Relaxed structures: SnGe

A uniaxial stress strained SnGe along [010]. Positive strain is tensile. Indices refer to the conventional cell of the ordered crystal (Pmna). On the cubic axes of the simpler crystal in which Ge and Sn aren't told apart, [010] is of the type <110>. The atoms and the rest of the lattice relaxed, so that the only stress is the imposed one.

SnGe (Pmna), relaxed in r2SCAN+D3(BJ):
{"group": "Pmna", "cell": {"a": 4.294, "b": 8.68, "c": 6.072}, "sites": [["Ge", "4h", 0, 0.1043, 0.1388], ["Sn", "4h", 0, 0.356, 0.8943]]}

SnGe (Pmna), relaxed in HSEsol:
{"group": "Pmna", "cell": {"a": 4.273, "b": 8.629, "c": 6.034}, "sites": [["Ge", "4h", 0, 0.1049, 0.1386], ["Sn", "4h", 0, 0.3565, 0.8936]]}

SnGe (Pmna), -1% uniaxial strain along [010], relaxed in r2SCAN:
{"group": "Pmna", "cell": {"a": 4.319, "b": 8.631, "c": 6.124}, "sites": [["Ge", "4h", 0, 0.1042, 0.1394], ["Sn", "4h", 0, 0.3559, 0.893]]}

SnGe (Pmna), -1% uniaxial strain along [010], relaxed in PBEsol:
{"group": "Pmna", "cell": {"a": 4.294, "b": 8.62, "c": 6.125}, "sites": [["Ge", "4h", 0, 0.1037, 0.1399], ["Sn", "4h", 0, 0.3557, 0.8944]]}

SnGe (Pmna), -1% uniaxial strain along [010], relaxed in r2SCAN+D3(BJ):
{"group": "Pmna", "cell": {"a": 4.298, "b": 8.593, "c": 6.095}, "sites": [["Ge", "4h", 0, 0.1041, 0.1396], ["Sn", "4h", 0, 0.3558, 0.8933]]}

SnGe (Pmna), -1% uniaxial strain along [010], relaxed in HSE06:
{"group": "Pmna", "cell": {"a": 4.32, "b": 8.627, "c": 6.119}, "sites": [["Ge", "4h", 0, 0.1049, 0.139], ["Sn", "4h", 0, 0.3565, 0.8923]]}

SnGe (Pmna), +1% uniaxial strain along [010], relaxed in r2SCAN:
{"group": "Pmna", "cell": {"a": 4.309, "b": 8.806, "c": 6.081}, "sites": [["Ge", "4h", 0, 0.1046, 0.1378], ["Sn", "4h", 0, 0.3563, 0.895]]}

SnGe (Pmna), +1% uniaxial strain along [010], relaxed in PBEsol:
{"group": "Pmna", "cell": {"a": 4.28, "b": 8.794, "c": 6.079}, "sites": [["Ge", "4h", 0, 0.1044, 0.1381], ["Sn", "4h", 0, 0.3562, 0.8966]]}

SnGe (Pmna), +1% uniaxial strain along [010], relaxed in r2SCAN+D3(BJ):
{"group": "Pmna", "cell": {"a": 4.289, "b": 8.767, "c": 6.051}, "sites": [["Ge", "4h", 0, 0.1045, 0.1381], ["Sn", "4h", 0, 0.3562, 0.8953]]}

SnGe (Pmna), +1% uniaxial strain along [010], relaxed in HSE06:
{"group": "Pmna", "cell": {"a": 4.309, "b": 8.802, "c": 6.078}, "sites": [["Ge", "4h", 0, 0.1054, 0.1374], ["Sn", "4h", 0, 0.3569, 0.8943]]}

SnGe (Pmna), +2% uniaxial strain along [010], relaxed in r2SCAN:
{"group": "Pmna", "cell": {"a": 4.302, "b": 8.893, "c": 6.062}, "sites": [["Ge", "4h", 0, 0.1048, 0.1371], ["Sn", "4h", 0, 0.3565, 0.8961]]}

SnGe (Pmna), +2% uniaxial strain along [010], relaxed in PBEsol:
{"group": "Pmna", "cell": {"a": 4.276, "b": 8.881, "c": 6.052}, "sites": [["Ge", "4h", 0, 0.1046, 0.1373], ["Sn", "4h", 0, 0.3565, 0.8977]]}

SnGe (Pmna), +2% uniaxial strain along [010], relaxed in r2SCAN+D3(BJ):
{"group": "Pmna", "cell": {"a": 4.282, "b": 8.854, "c": 6.032}, "sites": [["Ge", "4h", 0, 0.1047, 0.1373], ["Sn", "4h", 0, 0.3564, 0.8965]]}

SnGe (Pmna), +2% uniaxial strain along [010], relaxed in HSE06:
{"group": "Pmna", "cell": {"a": 4.302, "b": 8.889, "c": 6.059}, "sites": [["Ge", "4h", 0, 0.1056, 0.1366], ["Sn", "4h", 0, 0.3571, 0.8955]]}

SnGe (Pmna), +2% uniaxial strain along [010], relaxed in HSEsol:
{"group": "Pmna", "cell": {"a": 4.258, "b": 8.801, "c": 5.996}, "sites": [["Ge", "4h", 0, 0.1054, 0.1369], ["Sn", "4h", 0, 0.357, 0.896]]}

SnGe (Pmna), +2% uniaxial strain along [010], other dimensions held, relaxed in r2SCAN:
{"group": "Pmna", "cell": {"a": 4.315, "b": 8.893, "c": 6.102}, "sites": [["Ge", "4h", 0, 0.1049, 0.1371], ["Sn", "4h", 0, 0.3565, 0.8956]]}

SnGe (Pmna), +2% uniaxial strain along [010], other dimensions held, relaxed in PBEsol:
{"group": "Pmna", "cell": {"a": 4.285, "b": 8.881, "c": 6.104}, "sites": [["Ge", "4h", 0, 0.1047, 0.1372], ["Sn", "4h", 0, 0.3565, 0.8971]]}

SnGe (Pmna), +2% uniaxial strain along [010], other dimensions held, relaxed in r2SCAN+D3(BJ):
{"group": "Pmna", "cell": {"a": 4.295, "b": 8.854, "c": 6.072}, "sites": [["Ge", "4h", 0, 0.1048, 0.1372], ["Sn", "4h", 0, 0.3564, 0.8959]]}

SnGe (Pmna), +2% uniaxial strain along [010], other dimensions held, relaxed in HSE06:
{"group": "Pmna", "cell": {"a": 4.317, "b": 8.889, "c": 6.096}, "sites": [["Ge", "4h", 0, 0.1056, 0.1367], ["Sn", "4h", 0, 0.3571, 0.8948]]}
